Relaxed structures: Hf2S

In Hf2S, one Hf atom in 18 was replaced by Zr, Mo or W. All runs used one cell of 27 atoms, in which the atoms and the lattice relaxed.

Zr substituting for Hf in Hf2S (P-3m1), 1 in 18, relaxed in r2SCAN:
{"group": "R3m", "cell": {"a": 10.301, "c": 17.067}, "sites": [["Hf", "3a", 0, 0, 0.0126], ["Hf", "3a", 0, 0, 0.3463], ["Hf", "9b", 0.111, 0.222, 0.8756], ["Hf", "9b", 0.1111, 0.2221, 0.5425], ["Hf", "9b", 0.1111, 0.2222, 0.2093], ["Hf", "18c", 0, 0.3339, 0.6795], ["S", "9b", 0.2211, 0.4423, 0.4449], ["S", "9b", 0.222, 0.111, 0.111], ["S", "9b", 0.2222, 0.4443, 0.111], ["Zr", "3a", 0, 0, 0.681]]}

Zr substituting for Hf in Hf2S (P-3m1), 1 in 18, relaxed in PBEsol:
{"group": "R3m", "cell": {"a": 10.275, "c": 16.683}, "sites": [["Hf", "3a", 0, 0, 0.0147], ["Hf", "3a", 0, 0, 0.3484], ["Hf", "9b", 0.111, 0.2219, 0.8735], ["Hf", "9b", 0.111, 0.222, 0.5404], ["Hf", "9b", 0.1111, 0.2222, 0.2072], ["Hf", "18c", 0.0005, 0.3334, 0.015], ["S", "9b", 0.2212, 0.4424, 0.4448], ["S", "9b", 0.222, 0.111, 0.111], ["S", "9b", 0.2221, 0.4443, 0.111], ["Zr", "3a", 0, 0, 0.6833]]}

Zr substituting for Hf in Hf2S (P-3m1), 1 in 18, relaxed in HSE06:
{"group": "R3m", "cell": {"a": 10.284, "c": 17.115}, "sites": [["Hf", "3a", 0, 0, 0.0127], ["Hf", "3a", 0, 0, 0.3464], ["Hf", "9b", 0.111, 0.222, 0.8755], ["Hf", "9b", 0.111, 0.222, 0.5424], ["Hf", "9b", 0.1111, 0.2221, 0.2092], ["Hf", "18c", 0.0004, 0.3334, 0.013], ["S", "9b", 0.2213, 0.4426, 0.4447], ["S", "9b", 0.222, 0.111, 0.111], ["S", "9b", 0.2221, 0.4443, 0.111], ["Zr", "3a", 0, 0, 0.6813]]}

Mo substituting for Hf in Hf2S (P-3m1), 1 in 18, relaxed in r2SCAN:
{"group": "R3m", "cell": {"a": 10.274, "c": 16.913}, "sites": [["Hf", "3a", 0, 0, 0.3486], ["Hf", "3a", 0, 0, 0.6813], ["Hf", "9b", 0.1089, 0.2178, 0.8774], ["Hf", "9b", 0.1106, 0.2211, 0.2093], ["Hf", "9b", 0.1106, 0.2211, 0.5417], ["Hf", "18c", 0.0022, 0.3341, 0.6809], ["Mo", "3a", 0, 0, 0.0035], ["S", "9b", 0.2166, 0.1083, 0.109], ["S", "9b", 0.2213, 0.4425, 0.1115], ["S", "9b", 0.2219, 0.4437, 0.445]]}

Mo substituting for Hf in Hf2S (P-3m1), 1 in 18, relaxed in PBEsol:
{"group": "R3m", "cell": {"a": 10.249, "c": 16.518}, "sites": [["Hf", "3a", 0, 0, 0.0169], ["Hf", "3a", 0, 0, 0.3501], ["Hf", "9b", 0.1092, 0.2184, 0.5419], ["Hf", "9b", 0.1106, 0.2211, 0.8738], ["Hf", "9b", 0.1106, 0.2212, 0.2061], ["Hf", "18c", 0.0021, 0.3342, 0.3493], ["Mo", "3a", 0, 0, 0.6773], ["S", "9b", 0.2166, 0.1083, 0.7753], ["S", "9b", 0.2213, 0.4426, 0.778], ["S", "9b", 0.2218, 0.4436, 0.1116]]}

Mo substituting for Hf in Hf2S (P-3m1), 1 in 18, relaxed in HSE06:
{"group": "R3m", "cell": {"a": 10.26, "c": 16.927}, "sites": [["Hf", "3a", 0, 0, 0.3487], ["Hf", "3a", 0, 0, 0.6818], ["Hf", "9b", 0.1091, 0.2181, 0.877], ["Hf", "9b", 0.1105, 0.2211, 0.5413], ["Hf", "9b", 0.1106, 0.2211, 0.2091], ["Hf", "18c", 0.0022, 0.334, 0.6811], ["Mo", "3a", 0, 0, 0.0069], ["S", "9b", 0.2151, 0.1075, 0.1081], ["S", "9b", 0.2212, 0.4424, 0.1114], ["S", "9b", 0.2218, 0.4436, 0.4451]]}

W substituting for Hf in Hf2S (P-3m1), 1 in 18, relaxed in r2SCAN:
{"group": "R3m", "cell": {"a": 10.265, "c": 16.923}, "sites": [["Hf", "3a", 0, 0, 0.0157], ["Hf", "3a", 0, 0, 0.3481], ["Hf", "9b", 0.109, 0.2181, 0.5442], ["Hf", "9b", 0.1104, 0.2208, 0.2083], ["Hf", "9b", 0.1107, 0.2213, 0.8764], ["Hf", "18c", 0.0022, 0.3343, 0.3476], ["S", "9b", 0.2144, 0.1072, 0.775], ["S", "9b", 0.2211, 0.4423, 0.7782], ["S", "9b", 0.2218, 0.4437, 0.1119], ["W", "3a", 0, 0, 0.6689]]}

W substituting for Hf in Hf2S (P-3m1), 1 in 18, relaxed in PBEsol:
{"group": "R3m", "cell": {"a": 10.233, "c": 16.551}, "sites": [["Hf", "3a", 0, 0, 0.0172], ["Hf", "3a", 0, 0, 0.3501], ["Hf", "9b", 0.1092, 0.2184, 0.5422], ["Hf", "9b", 0.1104, 0.2209, 0.2062], ["Hf", "9b", 0.1108, 0.2216, 0.8744], ["Hf", "18c", 0.0022, 0.3344, 0.3493], ["S", "9b", 0.2145, 0.1073, 0.775], ["S", "9b", 0.2212, 0.4423, 0.7781], ["S", "9b", 0.2218, 0.4436, 0.1117], ["W", "3a", 0, 0, 0.6743]]}

W substituting for Hf in Hf2S (P-3m1), 1 in 18, relaxed in HSE06:
{"group": "R3m", "cell": {"a": 10.249, "c": 16.943}, "sites": [["Hf", "3a", 0, 0, 0.0158], ["Hf", "3a", 0, 0, 0.3487], ["Hf", "9b", 0.1092, 0.2183, 0.5437], ["Hf", "9b", 0.1103, 0.2206, 0.2079], ["Hf", "9b", 0.1107, 0.2214, 0.8761], ["Hf", "18c", 0.0021, 0.334, 0.3479], ["S", "9b", 0.2129, 0.1064, 0.7743], ["S", "9b", 0.2211, 0.4421, 0.7781], ["S", "9b", 0.2218, 0.4435, 0.112], ["W", "3a", 0, 0, 0.6716]]}
